Trigonal Al3NAsSb from first principles

This crystal was built from Ga3NAsSb (P3m1; itself made from GaAs by substitution) by replacing Ga by Al.

The geometry is from PBEsol (our DFT code, 420 eV cutoff) under symmetry constraints. Single-point runs followed with r2SCAN (VASP). Values from the machine-learned potential PET-MAD-S 1.6 follow a separate relaxation.

Computing times, on virtual CPUs of a shared Intel Xeon (Granite Rapids) server
Method | k-points | One run
PBEsol (our DFT code) | 10×10×2 | 96 s on 1 CPU
r2SCAN (VASP) | 10×10×2 | not given
HSE03 (our DFT code) | 5×5×1 | 4.1 min on 1 CPU
PET-MAD-S 1.6 | n/a | under 1 s on 1 CPU
One run is the wall time to compute the 12-atom cell from scratch, at fixed geometry with those k-points, plus any analysis of its bands, orbitals and charges, which differs between methods.

A machine-learned potential finds that this structure, once disturbed, distorts and gains at least 172 meV per atom. The density of states is a broadened average over interpolated bands, and can be 20% or more from the value at the Fermi level itself.

Formation energy (eV/atom): PBEsol gives −0.191, PET-MAD-S 1.6 gives −0.318
Volume per atom (Å³): PBEsol gives 19.99, PET-MAD-S 1.6 gives 20.12
Density of states within 0.4 eV of E_F (states/eV per atom): PBEsol gives 0.17, r2SCAN gives 0.13

It has no band gap in PBEsol.

At 0 K, PET-MAD-S 1.6 finds it unstable against strain.

The crystal is trigonal (P3m1). Its primitive cell in fractional coordinates:
a, b, c = 3.79, 3.79, 19.284 Å; α, β, γ = 90°, 90°, 120°
N 0 0 0.6417
N 0.3333 0.6667 0.7626
Al 0 0 0.9889
Al 0.3333 0.6667 0.164
Al 0.6667 0.3333 0.3686
Al 0 0 0.5445
Al 0.3333 0.6667 0.6656
Al 0.6667 0.3333 0.7832
As 0 0 0.1152
As 0.6667 0.3333 0.4931
Sb 0.3333 0.6667 0.3006
Sb 0.6667 0.3333 0.922